Crystal record: Li3Cr2O5 (Cm)

The starting structure is that of Mg3Fe2O5 (Cm), with Fe replaced by Cr, and Mg replaced by Li.

Method
VASP relaxed the atoms and the lattice in PBE+U, with PBE PAW potentials (Li_sv, O, Cr_pv), a 520 eV cutoff, Gaussian smearing of 0.05 eV, U = 3.7 eV on Cr d and 7×7×5 k-points along the computed cell's own vectors. r2SCAN was run once at that geometry, with no U, from the same starting spins. Its potential for Cr has the 3p shell in the core. The spins are collinear and spin–orbit coupling is left out, so no moment has an orbital part. An atom's moment is the part within a sphere round it, so the atoms' moments needn't add up to the cell's. In a test, such moments on V to Ni lay typically 0.2 to 0.4 μB from measured ordered moments. In a test, a search of spin orders like the one below ended with antiparallel spins for three in four known antiferromagnets, and with parallel ones for seven in eight ferromagnets.

Computing times, on virtual CPUs of a shared server
Method | k-points | Work | Runs | Total CPU time
PBE+U (VASP) | 7×7×5 | 1 cell of 10 atoms, relaxed | 23 | 8 h
r2SCAN (VASP) | 7×7×5 | 1 cell of 10 atoms, fixed geometry | 1 | 67 min
A total includes any relaxation, mostly from another method's geometry, and further runs for band edges, spin states, other properties or references, whose cells and meshes can differ.

The PBE+U formation energy is against the pure elements, each relaxed by the same method but with no U on Cr. It includes the fitted corrections of Wang et al. (2021) that the Materials Project uses: −0.687 eV for each O and −1.999 eV for each Cr. In a test on known compounds, such values lay typically 0.05 eV per atom from measured enthalpies, and over 0.18 in one case of ten. It doesn't show whether the crystal is stable against other compounds.

Results
Net spin moment of the 10-atom cell: PBE+U gives 5.00 μB, r2SCAN gives 5.00 μB
Formation energy: PBE+U gives −2.271 eV/atom
Volume: PBE+U gives 8.82 Å³ per atom

In PBE+U the state given has parallel spins, and a gap at the computed k-points. Its spins started with sizes of 4 μB on Cr. The crystal was first relaxed from a start with parallel spins, and two other patterns of signs were then tried at that geometry. The first state was taken further. The nearest other had antiparallel spins that cancel, and lay 47 meV per atom of Cr above it. An order that wasn't tried may lie lower. While the symmetry was kept, the lowest of these states had partly filled d levels and no gap. So it was relaxed again with no symmetry, which lets the d orbitals fill otherwise. That lowered it by 15 meV per atom, and gave the structure and values here. The orders weren't compared again. Any distortions of under 0.02 Å were then averaged out.

Structure
The crystal is monoclinic, Cm (No. 8), with a = 9.245 Å, b = 4.036 Å, c = 6.358 Å, β = 132.0°. These and the sites are of the conventional cell, and the computed one has 10 atoms.

Element | Site | Position | Spin moment in PBE+U (μB) | Spin moment in r2SCAN (μB)
Li | 2a | 0.0152, 0, 0.0010 | 0.00 | 0.00
Li | 2a | 0.8258, 0, 0.4311 | 0.00 | 0.00
Li | 2a | 0.5890, 0, 0.7868 | 0.00 | 0.00
O | 2a | 0.6782, 0, 0.5584 | 0.00 | 0.02
O | 2a | 0.4623, 0, 0.9511 | −0.03 | 0.00
O | 2a | 0.9308, 0, 0.2393 | −0.05 | −0.03
O | 2a | 0.2977, 0, 0.3987 | −0.05 | −0.06
O | 2a | 0.1275, 0, 0.8098 | −0.03 | −0.01
Cr | 2a | 0.2062, 0, 0.5906 | 2.16 | 2.24
Cr | 2a | 0.3956, 0, 0.1902 | 2.89 | 2.71